Relaxed structures: HfSHBr

In HfSHBr, a fraction x of the S atoms was replaced by Te. Every composition used one cell of 16 atoms with 4 of these sites, and the atoms and the lattice relaxed.

HfSHBr (R3m), relaxed in rev-vdW-DF2 (VASP):
{"group": "R3m", "cell": {"a": 3.511, "c": 19.711}, "sites": [["Br", "3a", 0, 0, 0.2346], ["H", "3a", 0, 0, 0.6594], ["Hf", "3a", 0, 0, 0.0001], ["S", "3a", 0, 0, 0.4125]]}

HfSHBr (R3m), relaxed in r2SCAN+D3(BJ) (VASP):
{"group": "R3m", "cell": {"a": 3.504, "c": 19.787}, "sites": [["Br", "3a", 0, 0, 0.2354], ["H", "3a", 0, 0, 0.6595], ["Hf", "3a", 0, 0, 0.0002], ["S", "3a", 0, 0, 0.4114]]}

HfSHBr (R3m), relaxed in optPBE-vdW (VASP):
{"group": "R3m", "cell": {"a": 3.546, "c": 20.241}, "sites": [["Br", "3a", 0, 0, 0.2362], ["H", "3a", 0, 0, 0.6594], ["Hf", "3a", 0, 0, 0.0004], ["S", "3a", 0, 0, 0.4107]]}

Hf4TeS3H4Br4 (R3m), relaxed in rev-vdW-DF2 (VASP):
{"group": "R3m", "cell": {"a": 7.08, "c": 20.615}, "sites": [["Br", "3a", 0, 0, 0.2376], ["Br", "9b", 0.1695, 0.3389, 0.5708], ["H", "3a", 0, 0, 0.6563], ["H", "9b", 0.1692, 0.3384, 0.9934], ["Hf", "3a", 0, 0, 0.9998], ["Hf", "9b", 0.1688, 0.3376, 0.3309], ["S", "9b", 0.0019, 0.5009, 0.4069], ["Te", "3a", 0, 0, 0.4268]]}

Hf4TeS3H4Br4 (R3m), relaxed in r2SCAN+D3(BJ) (VASP):
{"group": "R3m", "cell": {"a": 7.07, "c": 20.717}, "sites": [["Br", "3a", 0, 0, 0.2387], ["Br", "9b", 0.1692, 0.3384, 0.5716], ["H", "3a", 0, 0, 0.6566], ["H", "9b", 0.1693, 0.3385, 0.9933], ["Hf", "3a", 0, 0, 0.9997], ["Hf", "9b", 0.1688, 0.3377, 0.3312], ["S", "9b", 0.0014, 0.5007, 0.4057], ["Te", "3a", 0, 0, 0.4258]]}

Hf4TeS3H4Br4 (R3m), relaxed in optPBE-vdW (VASP):
{"group": "R3m", "cell": {"a": 7.154, "c": 21.17}, "sites": [["Br", "3a", 0, 0, 0.2607], ["Br", "9b", 0.0049, 0.5025, 0.2611], ["H", "3a", 0, 0, 0.8434], ["H", "9b", 0.0054, 0.5027, 0.8401], ["Hf", "3a", 0, 0, 0.5002], ["Hf", "9b", 0.0043, 0.5021, 0.502], ["S", "9b", 0.1673, 0.3346, 0.4283], ["Te", "3a", 0, 0, 0.0748]]}

Hf2TeSH2Br2 (Pm), relaxed in rev-vdW-DF2 (VASP):
{"group": "Pm", "cell": {"a": 6.169, "b": 3.581, "c": 7.342, "beta": 106.06}, "sites": [["Br", "1a", 0.7637, 0, 0.2817], ["Br", "1b", 0.2562, 0.5, 0.2855], ["H", "1a", 0.3473, 0, 0.0287], ["H", "1b", 0.8344, 0.5, 0.0179], ["Hf", "1a", 0.008, 0, 0.0089], ["Hf", "1b", 0.5002, 0.5, 0.0137], ["S", "1b", 0.0996, 0.5, 0.7922], ["Te", "1a", 0.5774, 0, 0.7318]]}

Hf2TeSH2Br2 (Pm), relaxed in r2SCAN+D3(BJ) (VASP):
{"group": "Pm", "cell": {"a": 6.163, "b": 3.576, "c": 7.359, "beta": 105.85}, "sites": [["Br", "1a", 0.7616, 0, 0.2788], ["Br", "1b", 0.2551, 0.5, 0.2834], ["H", "1a", 0.3471, 0, 0.0285], ["H", "1b", 0.8345, 0.5, 0.0184], ["Hf", "1a", 0.0081, 0, 0.0087], ["Hf", "1b", 0.4998, 0.5, 0.0127], ["S", "1b", 0.1011, 0.5, 0.7953], ["Te", "1a", 0.5795, 0, 0.7346]]}

Hf2TeSH2Br2 (Pm), relaxed in optPBE-vdW (VASP):
{"group": "Pm", "cell": {"a": 6.235, "b": 3.62, "c": 7.521, "beta": 105.76}, "sites": [["Br", "1a", 0.7614, 0, 0.2771], ["Br", "1b", 0.255, 0.5, 0.2815], ["H", "1a", 0.3474, 0, 0.0285], ["H", "1b", 0.8344, 0.5, 0.0188], ["Hf", "1a", 0.0079, 0, 0.0082], ["Hf", "1b", 0.4997, 0.5, 0.0123], ["S", "1b", 0.1014, 0.5, 0.7974], ["Te", "1a", 0.5798, 0, 0.7366]]}

Hf4Te3SH4Br4 (R3m), relaxed in rev-vdW-DF2 (VASP):
{"group": "R3m", "cell": {"a": 7.212, "c": 21.428}, "sites": [["Br", "3a", 0, 0, 0.2377], ["Br", "9b", 0.0037, 0.5018, 0.2395], ["H", "3a", 0, 0, 0.6612], ["H", "9b", 0.0042, 0.5021, 0.6578], ["Hf", "3a", 0, 0, 0.9934], ["Hf", "9b", 0.0053, 0.5027, 0.9947], ["S", "3a", 0, 0, 0.3996], ["Te", "9b", 0.167, 0.334, 0.7528]]}

Hf4Te3SH4Br4 (R3m), relaxed in r2SCAN+D3(BJ) (VASP):
{"group": "R3m", "cell": {"a": 7.205, "c": 21.502}, "sites": [["Br", "3a", 0, 0, 0.2384], ["Br", "9b", 0.0033, 0.5017, 0.2404], ["H", "3a", 0, 0, 0.6609], ["H", "9b", 0.0042, 0.5021, 0.6577], ["Hf", "3a", 0, 0, 0.9939], ["Hf", "9b", 0.0055, 0.5027, 0.9949], ["S", "3a", 0, 0, 0.3985], ["Te", "9b", 0.1669, 0.3338, 0.7519]]}

Hf4Te3SH4Br4 (R3m), relaxed in optPBE-vdW (VASP):
{"group": "R3m", "cell": {"a": 7.293, "c": 22.004}, "sites": [["Br", "3a", 0, 0, 0.2391], ["Br", "9b", 0.0034, 0.5017, 0.2411], ["H", "3a", 0, 0, 0.6607], ["H", "9b", 0.0044, 0.5022, 0.6577], ["Hf", "3a", 0, 0, 0.994], ["Hf", "9b", 0.0054, 0.5027, 0.9951], ["S", "3a", 0, 0, 0.3978], ["Te", "9b", 0.167, 0.3339, 0.7511]]}

HfTeHBr (R3m), relaxed in HSE06+D3 (VASP):
{"group": "R3m", "cell": {"a": 3.625, "c": 21.856}, "sites": [["Br", "3a", 0, 0, 0.241], ["H", "3a", 0, 0, 0.6584], ["Hf", "3a", 0, 0, 0.9928], ["Te", "3a", 0, 0, 0.4144]]}

HfTeHBr (R3m), relaxed in rev-vdW-DF2 (VASP):
{"group": "R3m", "cell": {"a": 3.643, "c": 21.545}, "sites": [["Br", "3a", 0, 0, 0.7612], ["H", "3a", 0, 0, 0.3417], ["Hf", "3a", 0, 0, 0.0074], ["Te", "3a", 0, 0, 0.5831]]}

HfTeHBr (R3m), relaxed in r2SCAN+D3(BJ) (VASP):
{"group": "R3m", "cell": {"a": 3.64, "c": 21.605}, "sites": [["Br", "3a", 0, 0, 0.7603], ["H", "3a", 0, 0, 0.3419], ["Hf", "3a", 0, 0, 0.0071], ["Te", "3a", 0, 0, 0.5841]]}

HfTeHBr (R3m), relaxed in optPBE-vdW (VASP):
{"group": "R3m", "cell": {"a": 3.686, "c": 22.141}, "sites": [["Br", "3a", 0, 0, 0.2405], ["H", "3a", 0, 0, 0.658], ["Hf", "3a", 0, 0, 0.9931], ["Te", "3a", 0, 0, 0.415]]}
